Relaxed structures: ZnSnO3

In ZnSnO3, one Sn atom in 6 was replaced by Al or Ta. All runs used one cell of 30 atoms, in which the atoms and the lattice relaxed.

ZnSnO3 (P-1), relaxed in PBE (VASP):
{"group": "P-1", "cell": {"a": 3.276, "b": 6.175, "c": 6.725, "alpha": 103.76, "beta": 104.09, "gamma": 90.01}, "sites": [["O", "2i", 0.1662, 0.1077, 0.3325], ["O", "2i", 0.1756, 0.5578, 0.3511], ["O", "2i", 0.4974, 0.2576, 0.9946], ["Sn", "2i", 0.3451, 0.693, 0.6901], ["Zn", "2i", 0.0845, 0.7869, 0.1693]]}

Al substituting for Sn in ZnSnO3 (P-1), 1 in 6, spin-polarized, relaxed in PBE (VASP):
30
Lattice="-1.4586 3.2287 5.8926 -5.0725 1.6116 -5.9063 -6.5309 -4.8399 -0.017" pbc="T T T"
O -5.471 0.02 -4.352
Sn -9.976 -1.63 -4.065
O -8.002 -1.666 -3.274
O -10.126 0.009 -2.599
O -3.502 1.612 -2.573
Al -8.167 -3.224 -1.855
Sn -8.108 -0.047 -1.8
O -6.118 3.218 -1.568
O -6.124 0.004 -1.466
Zn -5.178 -1.671 -1.279
Zn -11.722 0.05 -1.31
Zn -5.054 1.618 -1.292
O -8.48 -1.747 -0.704
O -1.947 0.133 -0.704
O -8.529 1.619 -0.626
O -4.508 -1.629 0.598
O -11.055 0.012 0.559
O -4.519 1.619 0.623
Zn -8.006 -1.647 1.204
Zn -1.427 0.03 1.192
Zn -7.96 1.62 1.281
O -6.891 -3.219 1.516
O -6.947 -0.025 1.59
Sn -4.924 -0.007 1.809
Sn -4.931 3.249 1.827
O -9.473 -1.563 2.586
O -2.925 -0.004 2.594
O -5.067 1.603 3.307
Sn -3.041 1.666 4.086
O -7.752 0.004 4.233

Ta substituting for Sn in ZnSnO3 (P-1), 1 in 6, relaxed in PBE (VASP):
30
Lattice="-1.5146 3.2898 6.0134 -5.0359 1.6426 -5.9709 -6.5489 -4.9301 0.0392" pbc="T T T"
O -5.492 -0.005 -4.439
Sn -10.023 -1.652 -4.085
O -8.008 -1.725 -3.258
O -10.125 -0.007 -2.595
O -3.559 1.644 -2.618
Sn -8.091 0.014 -1.809
Ta -8.102 -3.281 -1.718
O -6.105 -0.019 -1.482
O -6.117 3.312 -1.525
Zn -5.067 -1.646 -1.256
Zn -5.12 1.654 -1.259
Zn -11.623 -0.003 -1.219
O -1.966 0.11 -0.665
O -8.509 -1.755 -0.61
O -8.56 1.643 -0.595
O -4.533 -1.669 0.66
O -11.123 0.011 0.701
O -4.541 1.666 0.667
Zn -1.428 0.005 1.34
Zn -8.014 1.635 1.334
Zn -7.997 -1.641 1.416
O -6.977 -3.28 1.556
O -6.993 -0.002 1.592
Sn -4.994 0.001 1.828
Sn -5.011 3.299 1.871
O -9.536 -1.56 2.743
O -2.972 0.001 2.653
O -5.098 1.652 3.374
Sn -3.073 1.632 4.16
O -7.733 0.001 4.463
